CoAgGe2 (Pmn21)

The starting structure is that of NiGe (Pnma), with Ni replaced by equal parts of Co and Ag in one ordered arrangement.

We optimised the atoms and lattice with plane-wave PBE, keeping the symmetry. For comparison we relaxed it with the machine-learned potential MACE-MPA-0 and r2SCAN.

Computing times, on virtual CPUs of a shared Intel Xeon (Granite Rapids) server
Method | k-points | One run
PBE | 12×5×5 | 2.7 min on 1 CPU
r2SCAN | 12×5×5 | 3.9 min on 1 CPU
MACE-MPA-0 | n/a | under 1 s on 1 CPU
One run is the wall time to compute the 8-atom cell from scratch, at fixed geometry with those k-points, plus any analysis of its bands, orbitals and charges, which differs between methods.

A machine-learned potential finds that this structure, once disturbed, distorts and gains at least 28 meV per atom. The density of states is a broadened average over interpolated bands, and can be 20% or more from the value at the Fermi level itself. The properties listed below are for a state with no moment on Co.

The crystal is orthorhombic (Pmn21). Its primitive cell in extended XYZ format, in Å:
8
Lattice="2.9747 0 0 0 6.7038 0 0 0 6.7344" pbc="T T T"
Co 0 1.094 4.39
Co 1.487 5.61 1.023
Ge 1.487 0.633 6.152
Ge 0 3.757 0.977
Ge 1.487 2.947 4.344
Ge 0 6.071 2.785
Ag 1.487 1.668 1.949
Ag 0 5.036 5.317

Property | PBE | MACE-MPA-0 | r2SCAN
Formation energy (eV/atom) | 0.077 | 0.074 | 0.201
Volume per atom (Å³) | 16.79 | 16.76 | 16.36
Density of states at E_F (states/eV per atom) | 0.52 | n/a | 0.46

It has no band gap in PBE.

At 0 K, MACE-MPA-0 finds almost no stiffness against one strain. In PBE it is unstable against its elements.